Relaxed structures: VPt

In VPt, every V atom was replaced by Cr or Hf. Each began in the structure of VPt, and the atoms and the lattice relaxed within its symmetry.

CrPt (Pmma), not the ground state, relaxed in PBEsol (VASP) (doubtful):
{"group": "Pmma", "cell": {"a": 4.227, "b": 2.628, "c": 4.691}, "sites": [["Cr", "2e", 0.25, 0, 0.8436], ["Pt", "2f", 0.25, 0.5, 0.3249]]}

CrPt (Pmma), not the ground state, relaxed in TM (VASP) (doubtful):
{"group": "Pmma", "cell": {"a": 4.234, "b": 2.628, "c": 4.696}, "sites": [["Cr", "2e", 0.25, 0, 0.844], ["Pt", "2f", 0.25, 0.5, 0.3262]]}

CrPt (Pmma), not the ground state, relaxed in LDA (SIESTA) (doubtful):
{"group": "Pmma", "cell": {"a": 4.196, "b": 2.615, "c": 4.657}, "sites": [["Cr", "2e", 0.25, 0, 0.8437], ["Pt", "2f", 0.25, 0.5, 0.3242]]}

HfPt (Pmma), unstable to distortion according to a learned potential, relaxed in r2SCAN (VASP):
{"group": "Pmma", "cell": {"a": 4.537, "b": 3.18, "c": 5.027}, "sites": [["Hf", "2e", 0.25, 0, 0.7743], ["Pt", "2f", 0.25, 0.5, 0.3109]]}

HfPt (Pmma), unstable to distortion according to a learned potential, relaxed in PBEsol (VASP):
{"group": "Pmma", "cell": {"a": 4.562, "b": 3.131, "c": 4.954}, "sites": [["Hf", "2e", 0.25, 0, 0.7776], ["Pt", "2f", 0.25, 0.5, 0.3062]]}

HfPt (Pmma), unstable to distortion according to a learned potential, relaxed in TM (VASP):
{"group": "Pmma", "cell": {"a": 4.583, "b": 3.126, "c": 4.956}, "sites": [["Hf", "2e", 0.25, 0, 0.7784], ["Pt", "2f", 0.25, 0.5, 0.3067]]}

CrPt (Pmma), held on the lattice of VPt, relaxed in r2SCAN (VASP):
{"group": "Pmma", "cell": {"a": 4.382, "b": 2.683, "c": 4.781}, "sites": [["Cr", "2e", 0.25, 0, 0.845], ["Pt", "2f", 0.25, 0.5, 0.3253]]}

CrPt (Pmma), held on the lattice of VPt, relaxed in PBEsol (VASP):
{"group": "Pmma", "cell": {"a": 4.351, "b": 2.668, "c": 4.746}, "sites": [["Cr", "2e", 0.25, 0, 0.8426], ["Pt", "2f", 0.25, 0.5, 0.325]]}

CrPt (Pmma), held on the lattice of VPt, relaxed in TM (VASP):
{"group": "Pmma", "cell": {"a": 4.376, "b": 2.673, "c": 4.761}, "sites": [["Cr", "2e", 0.25, 0, 0.8431], ["Pt", "2f", 0.25, 0.5, 0.3266]]}

CrPt (Pmma), held on the lattice of VPt, relaxed in LDA (SIESTA):
{"group": "Pmma", "cell": {"a": 4.322, "b": 2.654, "c": 4.713}, "sites": [["Cr", "2e", 0.25, 0, 0.843], ["Pt", "2f", 0.25, 0.5, 0.3241]]}
